Relaxed structures: Hf3TiN4

One point defect at a time was put into Hf3TiN4: Hf-on-Ti antisite; Hf vacancy; Ti-on-Hf antisite. The perfect cell has 32 atoms. Its lattice was held, and the atoms relaxed.

A neutral Hf-on-Ti antisite in Hf3TiN4 (Pm-3m), 32-atom cell, relaxed in PBEsol (VASP):
{"group": "Im-3m", "cell": {"a": 8.872}, "sites": [["Hf", "2a", 0, 0, 0], ["Hf", "24h", 0, 0.2519, 0.2519], ["N", "8c", 0.25, 0.25, 0.25], ["N", "12d", 0, 0.25, 0.5], ["N", "12e", 0, 0, 0.2513], ["Ti", "6b", 0, 0, 0.5]]}

A neutral Hf vacancy in Hf3TiN4 (Pm-3m), 32-atom cell, relaxed in PBEsol (VASP):
{"group": "I4/mmm", "cell": {"a": 8.872, "c": 8.872}, "sites": [["Hf", "2b", 0, 0, 0.5], ["Hf", "4c", 0, 0.5, 0], ["Hf", "16n", 0, 0.2461, 0.2444], ["N", "4d", 0, 0.5, 0.25], ["N", "4e", 0, 0, 0.2551], ["N", "8f", 0.25, 0.25, 0.25], ["N", "8i", 0, 0.2535, 0], ["N", "8j", 0, 0.2494, 0.5], ["Ti", "8h", 0.2427, 0.2427, 0]]}

A neutral Ti-on-Hf antisite in Hf3TiN4 (Pm-3m), 32-atom cell, relaxed in PBEsol (VASP):
{"group": "I4/mmm", "cell": {"a": 8.872, "c": 8.872}, "sites": [["Hf", "2b", 0, 0, 0.5], ["Hf", "4c", 0, 0.5, 0], ["Hf", "16n", 0, 0.2485, 0.2481], ["N", "4d", 0, 0.5, 0.25], ["N", "4e", 0, 0, 0.2481], ["N", "8f", 0.25, 0.25, 0.25], ["N", "8i", 0, 0.2477, 0], ["N", "8j", 0, 0.2499, 0.5], ["Ti", "2a", 0, 0, 0], ["Ti", "8h", 0.2464, 0.2464, 0]]}
